Relaxed structures: Zr4FeGa

Films of Zr4FeGa with (110) faces were cut to different thicknesses. Each has the bulk's composition, and bare surfaces. The in-plane lattice was held at the bulk's, and all atoms relaxed.

Zr4FeGa (P4/mcc), relaxed in r2SCAN+rVV10:
{"group": "P4/mcc", "cell": {"a": 6.47, "c": 5.595}, "sites": [["Fe", "2a", 0, 0, 0.25], ["Ga", "2c", 0.5, 0.5, 0.25], ["Zr", "8m", 0.1539, 0.3165, 0]]}

The (110) surface of Zr4FeGa (P4/mcc), 4.6 Å film, relaxed in r2SCAN:
12
Lattice="5.6474 0 0 0 9.1704 0 0 0 17.2989" pbc="T T F"
Zr 0 3.723 6.81
Zr 2.824 5.447 6.81
Zr 2.824 2.309 7.855
Zr 0 6.862 7.855
Ga 1.412 0 8.649
Ga 4.236 0 8.649
Fe 1.412 4.585 8.649
Fe 4.236 4.585 8.649
Zr 0 2.309 9.444
Zr 2.824 6.862 9.444
Zr 2.824 3.723 10.489
Zr 0 5.447 10.489

The (110) surface of Zr4FeGa (P4/mcc), 4.6 Å film, relaxed in PBEsol:
12
Lattice="5.4684 0 0 0 9.1166 0 0 0 17.2989" pbc="T T F"
Zr 0 3.619 6.847
Zr 2.734 5.498 6.847
Zr 2.734 2.29 7.852
Zr 0 6.826 7.852
Ga 1.367 0 8.649
Ga 4.101 0 8.649
Fe 1.367 4.558 8.649
Fe 4.101 4.558 8.649
Zr 0 2.29 9.447
Zr 2.734 6.826 9.447
Zr 2.734 3.619 10.452
Zr 0 5.498 10.452

The (110) surface of Zr4FeGa (P4/mcc), 4.6 Å film, relaxed in r2SCAN+rVV10:
12
Lattice="5.5953 0 0 0 9.1497 0 0 0 17.2989" pbc="T T F"
Zr 0 3.703 6.808
Zr 2.798 5.447 6.808
Zr 2.798 2.305 7.847
Zr 0 6.845 7.847
Ga 1.399 0 8.649
Ga 4.197 0 8.649
Fe 1.399 4.575 8.649
Fe 4.197 4.575 8.649
Zr 0 2.305 9.452
Zr 2.798 6.845 9.452
Zr 2.798 3.703 10.491
Zr 0 5.447 10.491

The (110) surface of Zr4FeGa (P4/mcc), 9.1 Å film, relaxed in r2SCAN:
24
Lattice="5.6474 0 0 0 9.1704 0 0 0 21.8572" pbc="T T F"
Zr 0 3.637 6.748
Zr 2.824 5.533 6.748
Zr 2.824 2.493 8.039
Zr 0 6.678 8.039
Fe 1.412 4.585 8.444
Fe 4.236 4.585 8.444
Ga 1.412 0 8.473
Ga 4.236 0 8.473
Zr 0 2.35 9.488
Zr 2.824 6.82 9.488
Zr 2.824 3.827 10.905
Zr 0 5.344 10.905
Zr 2.824 0.758 10.952
Zr 0 8.412 10.952
Zr 0 2.235 12.369
Zr 2.824 6.935 12.369
Fe 1.412 0 13.413
Fe 4.236 0 13.413
Ga 1.412 4.585 13.384
Ga 4.236 4.585 13.384
Zr 2.824 2.092 13.818
Zr 0 7.078 13.818
Zr 0 0.948 15.109
Zr 2.824 8.222 15.109

The (110) surface of Zr4FeGa (P4/mcc), 9.1 Å film, relaxed in PBEsol:
24
Lattice="5.4684 0 0 0 9.1166 0 0 0 21.8572" pbc="T T F"
Zr 0 3.598 6.754
Zr 2.734 5.519 6.754
Zr 2.734 2.474 8.043
Zr 0 6.642 8.043
Ga 1.367 0 8.5
Ga 4.101 0 8.5
Fe 1.367 4.558 8.457
Fe 4.101 4.558 8.457
Zr 0 2.346 9.51
Zr 2.734 6.771 9.51
Zr 2.734 3.781 10.899
Zr 0 5.336 10.899
Zr 2.734 0.778 10.958
Zr 0 8.339 10.958
Zr 0 2.213 12.348
Zr 2.734 6.904 12.348
Fe 1.367 0 13.401
Fe 4.101 0 13.401
Ga 1.367 4.558 13.357
Ga 4.101 4.558 13.357
Zr 2.734 2.084 13.814
Zr 0 7.033 13.814
Zr 0 0.96 15.104
Zr 2.734 8.156 15.104

The (110) surface of Zr4FeGa (P4/mcc), 9.1 Å film, relaxed in r2SCAN+rVV10:
24
Lattice="5.5953 0 0 0 9.1497 0 0 0 21.8572" pbc="T T F"
Zr 0 3.623 6.74
Zr 2.798 5.527 6.74
Zr 2.798 2.486 8.033
Zr 0 6.664 8.033
Fe 1.399 4.575 8.442
Fe 4.197 4.575 8.442
Ga 1.399 0 8.474
Ga 4.197 0 8.474
Zr 0 2.354 9.495
Zr 2.798 6.796 9.495
Zr 2.798 3.813 10.907
Zr 0 5.337 10.907
Zr 2.798 0.762 10.95
Zr 0 8.388 10.95
Zr 0 2.221 12.363
Zr 2.798 6.929 12.363
Fe 1.399 0 13.415
Fe 4.197 0 13.415
Ga 1.399 4.575 13.383
Ga 4.197 4.575 13.383
Zr 2.798 2.089 13.824
Zr 0 7.061 13.824
Zr 0 0.952 15.117
Zr 2.798 8.198 15.117

The (110) surface of Zr4FeGa (P4/mcc), 13.7 Å film, relaxed in r2SCAN:
36
Lattice="5.6474 0 0 0 9.1704 0 0 0 26.4156" pbc="T T F"
Zr 0 3.637 6.697
Zr 2.824 5.533 6.697
Zr 2.824 2.485 8.004
Zr 0 6.685 8.004
Fe 1.412 4.585 8.385
Fe 4.236 4.585 8.385
Ga 1.412 0 8.504
Ga 4.236 0 8.504
Zr 0 2.355 9.457
Zr 2.824 6.816 9.457
Zr 2.824 3.852 10.836
Zr 0 5.318 10.836
Zr 2.824 0.748 11.055
Zr 0 8.423 11.055
Zr 0 2.155 12.462
Zr 2.824 7.016 12.462
Fe 1.412 0 13.208
Fe 4.236 0 13.208
Ga 1.412 4.585 13.208
Ga 4.236 4.585 13.208
Zr 2.824 2.155 13.954
Zr 0 7.016 13.954
Zr 0 0.748 15.361
Zr 2.824 8.423 15.361
Zr 0 3.852 15.58
Zr 2.824 5.318 15.58
Zr 2.824 2.355 16.958
Zr 0 6.816 16.958
Ga 1.412 0 17.912
Ga 4.236 0 17.912
Fe 1.412 4.585 18.031
Fe 4.236 4.585 18.031
Zr 0 2.485 18.412
Zr 2.824 6.685 18.412
Zr 2.824 3.637 19.718
Zr 0 5.533 19.718

The (110) surface of Zr4FeGa (P4/mcc), 13.7 Å film, relaxed in PBEsol:
36
Lattice="5.4684 0 0 0 9.1166 0 0 0 26.4156" pbc="T T F"
Zr 0 3.595 6.727
Zr 2.734 5.522 6.727
Zr 2.734 2.467 8.015
Zr 0 6.65 8.015
Fe 1.367 4.558 8.42
Fe 4.101 4.558 8.42
Ga 1.367 0 8.519
Ga 4.101 0 8.519
Zr 0 2.351 9.512
Zr 2.734 6.766 9.512
Zr 2.734 3.783 10.837
Zr 0 5.334 10.837
Zr 2.734 0.783 11.021
Zr 0 8.334 11.021
Zr 0 2.134 12.452
Zr 2.734 6.983 12.452
Fe 1.367 0 13.208
Fe 4.101 0 13.208
Ga 1.367 4.558 13.208
Ga 4.101 4.558 13.208
Zr 2.734 2.134 13.964
Zr 0 6.983 13.964
Zr 0 0.783 15.395
Zr 2.734 8.334 15.395
Zr 0 3.783 15.578
Zr 2.734 5.334 15.578
Zr 2.734 2.351 16.904
Zr 0 6.766 16.904
Ga 1.367 0 17.896
Ga 4.101 0 17.896
Fe 1.367 4.558 17.996
Fe 4.101 4.558 17.996
Zr 0 2.467 18.401
Zr 2.734 6.65 18.401
Zr 2.734 3.595 19.689
Zr 0 5.522 19.689

The (110) surface of Zr4FeGa (P4/mcc), 13.7 Å film, relaxed in r2SCAN+rVV10:
36
Lattice="5.5953 0 0 0 9.1497 0 0 0 26.4156" pbc="T T F"
Zr 0 3.622 6.696
Zr 2.798 5.528 6.696
Zr 2.798 2.479 8.001
Zr 0 6.67 8.001
Fe 1.399 4.575 8.389
Fe 4.197 4.575 8.389
Ga 1.399 0 8.506
Ga 4.197 0 8.506
Zr 0 2.357 9.472
Zr 2.798 6.793 9.472
Zr 2.798 3.829 10.839
Zr 0 5.321 10.839
Zr 2.798 0.756 11.045
Zr 0 8.394 11.045
Zr 0 2.15 12.457
Zr 2.798 7 12.457
Fe 1.399 0 13.208
Fe 4.197 0 13.208
Ga 1.399 4.575 13.208
Ga 4.197 4.575 13.208
Zr 2.798 2.15 13.959
Zr 0 7 13.959
Zr 0 0.756 15.37
Zr 2.798 8.394 15.37
Zr 0 3.829 15.577
Zr 2.798 5.321 15.577
Zr 2.798 2.357 16.943
Zr 0 6.793 16.943
Ga 1.399 0 17.909
Ga 4.197 0 17.909
Fe 1.399 4.575 18.026
Fe 4.197 4.575 18.026
Zr 0 2.479 18.414
Zr 2.798 6.67 18.414
Zr 2.798 3.622 19.72
Zr 0 5.528 19.72
